Relaxed structures: AgCu3

Films of AgCu3 with (001) faces were cut to different thicknesses. Each has the bulk's composition, and bare surfaces. The in-plane lattice was held at the bulk's, and all atoms relaxed.

AgCu3 (Imma), relaxed in PBEsol:
{"group": "Imma", "cell": {"a": 3.673, "b": 3.748, "c": 14.774}, "sites": [["Ag", "4e", 0, 0.25, 0.4325], ["Cu", "4e", 0, 0.25, 0.1938], ["Cu", "4e", 0, 0.25, 0.6931], ["Cu", "4e", 0, 0.25, 0.9298]]}

The (001) surface of AgCu3 (Imma), 7.4 Å film, relaxed in r2SCAN:
8
Lattice="3.7739 0 0 0 3.6887 0 0 0 18.3676" pbc="T T F"
Ag 2.83 1.844 6.378
Cu 0.943 0 6.707
Cu 2.83 0 8.336
Cu 0.943 1.844 8.345
Cu 0.943 0 10.023
Cu 2.83 1.844 10.032
Cu 0.943 1.844 11.661
Ag 2.83 0 11.99

The (001) surface of AgCu3 (Imma), 7.4 Å film, relaxed in PBEsol:
8
Lattice="3.7479 0 0 0 3.6733 0 0 0 18.3676" pbc="T T F"
Ag 2.811 1.837 6.405
Cu 0.937 0 6.7
Cu 2.811 0 8.337
Cu 0.937 1.837 8.343
Cu 0.937 0 10.025
Cu 2.811 1.837 10.031
Cu 0.937 1.837 11.668
Ag 2.811 0 11.963

The (001) surface of AgCu3 (Imma), 14.7 Å film, relaxed in r2SCAN:
16
Lattice="3.7739 0 0 0 3.6887 0 0 0 25.7212" pbc="T T F"
Ag 2.83 1.844 6.331
Cu 0.943 0 6.649
Cu 2.83 0 8.287
Cu 0.943 1.844 8.292
Cu 0.943 0 9.979
Cu 2.83 1.844 9.974
Cu 0.943 1.844 11.805
Ag 2.83 0 11.855
Ag 0.943 0 13.866
Cu 2.83 1.844 13.916
Cu 2.83 0 15.742
Cu 0.943 1.844 15.747
Cu 0.943 0 17.434
Cu 2.83 1.844 17.43
Cu 2.83 0 19.072
Ag 0.943 1.844 19.39

The (001) surface of AgCu3 (Imma), 14.7 Å film, relaxed in PBEsol:
16
Lattice="3.7479 0 0 0 3.6733 0 0 0 25.7212" pbc="T T F"
Ag 2.811 1.837 6.383
Cu 0.937 0 6.671
Cu 2.811 0 8.314
Cu 0.937 1.837 8.317
Cu 0.937 0 10.006
Cu 2.811 1.837 9.999
Cu 0.937 1.837 11.827
Ag 2.811 0 11.864
Ag 0.937 0 13.858
Cu 2.811 1.837 13.894
Cu 2.811 0 15.715
Cu 0.937 1.837 15.723
Cu 0.937 0 17.407
Cu 2.811 1.837 17.404
Cu 2.811 0 19.05
Ag 0.937 1.837 19.338

The (001) surface of AgCu3 (Imma), 22.1 Å film, relaxed in r2SCAN:
24
Lattice="3.7739 0 0 0 3.6887 0 0 0 33.0747" pbc="T T F"
Ag 2.83 1.844 6.331
Cu 0.943 0 6.653
Cu 2.83 0 8.278
Cu 0.943 1.844 8.283
Cu 0.943 0 9.961
Cu 2.83 1.844 9.958
Ag 2.83 0 11.832
Cu 0.943 1.844 11.78
Ag 0.943 0 13.834
Cu 2.83 1.844 13.89
Cu 2.83 0 15.698
Cu 0.943 1.844 15.707
Cu 0.943 0 17.368
Cu 2.83 1.844 17.377
Cu 2.83 0 19.185
Ag 0.943 1.844 19.241
Ag 2.83 1.844 21.243
Cu 0.943 0 21.294
Cu 2.83 0 23.117
Cu 0.943 1.844 23.113
Cu 0.943 0 24.792
Cu 2.83 1.844 24.797
Cu 0.943 1.844 26.422
Ag 2.83 0 26.744

The (001) surface of AgCu3 (Imma), 22.1 Å film, relaxed in PBEsol:
24
Lattice="3.7479 0 0 0 3.6733 0 0 0 33.0747" pbc="T T F"
Ag 2.811 1.837 6.403
Cu 0.937 0 6.694
Cu 2.811 0 8.327
Cu 0.937 1.837 8.33
Cu 0.937 0 10.01
Cu 2.811 1.837 10.005
Cu 0.937 1.837 11.825
Ag 2.811 0 11.863
Ag 0.937 0 13.85
Cu 2.811 1.837 13.892
Cu 2.811 0 15.697
Cu 0.937 1.837 15.708
Cu 0.937 0 17.367
Cu 2.811 1.837 17.378
Cu 2.811 0 19.183
Ag 0.937 1.837 19.225
Cu 0.937 0 21.25
Ag 2.811 1.837 21.211
Cu 2.811 0 23.07
Cu 0.937 1.837 23.065
Cu 0.937 0 24.745
Cu 2.811 1.837 24.748
Cu 0.937 1.837 26.38
Ag 2.811 0 26.672
